Computed properties of MnAsSeS3 (P-1)

MnAsSeS3 was modelled from MnAsSe4 (C2/m) by replacing 75% of the Se by S in an ordered pattern.

VASP relaxed the cell in r2SCAN+rVV10, with PBE PAW potentials (S, Mn_pv, As, Se), a 500 eV cutoff, Gaussian smearing of 0.1 eV. A copy was also relaxed with rev-vdW-DF2 (VASP).

Computing times, on virtual CPUs of a shared Intel Xeon server
Method | k-points | One run
r2SCAN+rVV10 (VASP) | 6×6×6 | not given
rev-vdW-DF2 (VASP) | 6×6×6 | not given
HSE06 (VASP) | 3×3×3 | not given
PBEsol+DMFT (w2dynamics) | 6×6×6 | 9.9 min on 16 CPUs
One run is the wall time to compute the 12-atom cell from scratch, at fixed geometry with those k-points, plus any analysis of its bands, orbitals and charges, which differs between methods. DMFT's k-points and times are for primitive cells, which can have fewer atoms, and one run covers its bands and all the iterations of its loop.

r2SCAN+rVV10 tends to overstate a metal's moments. The formation energy's elemental references include antiferromagnetic fcc Mn and the S8 molecule. The density of states is a broadened average over interpolated bands, and can be 20% or more from the value at the Fermi level itself. The spins were started parallel, and another order may lie lower.

The crystal is triclinic (P-1). Its primitive cell in fractional coordinates:
a, b, c = 6.135, 6.879, 6.93 Å; α, β, γ = 119.73°, 105.84°, 74.4°
Mn 0 0 0
Mn 0 0.5 0
As 0 0 0.5
As 0 0.5 0.5
S 0.7688 0.8783 0.6485
S 0.7698 0.3809 0.6484
S 0.2312 0.1217 0.3515
S 0.2302 0.6191 0.3516
S 0.2198 0.1372 0.8802
S 0.7802 0.8628 0.1198
Se 0.2537 0.6307 0.8824
Se 0.7463 0.3693 0.1176

Formation energy (eV/atom): r2SCAN+rVV10 gives −0.441, rev-vdW-DF2 gives −0.385
Spin moment per atom (μB): r2SCAN+rVV10 gives 0.38, rev-vdW-DF2 gives 0.35
Volume per atom (Å³): r2SCAN+rVV10 gives 20.10, rev-vdW-DF2 gives 19.73
Density of states within 0.4 eV of E_F (states/eV per atom): r2SCAN+rVV10 gives 0.21, rev-vdW-DF2 gives 0.32

It has no band gap in r2SCAN+rVV10, and the states at the Fermi level are mainly S p and Mn d. Dynamical mean-field theory (PBEsol+DMFT in w2dynamics; U = 6 eV and J = 0.76 eV on Mn d; a static U of 2 eV on As p and 3 eV on S p and 3 eV on Se p) describes the paramagnet at 600 K. Such results depend on U and J, and some true Mott insulators stay metals. The paramagnet is a bad metal, in which d electrons of Mn scatter too strongly to form quasiparticles, so it has no mass enhancement. It has unscreened d moments of up to 2.5 μB.

Its r2SCAN+rVV10 energy of mixing from MnAsSe4 and MnAsS4 in the C2/m structure is +8 meV/atom.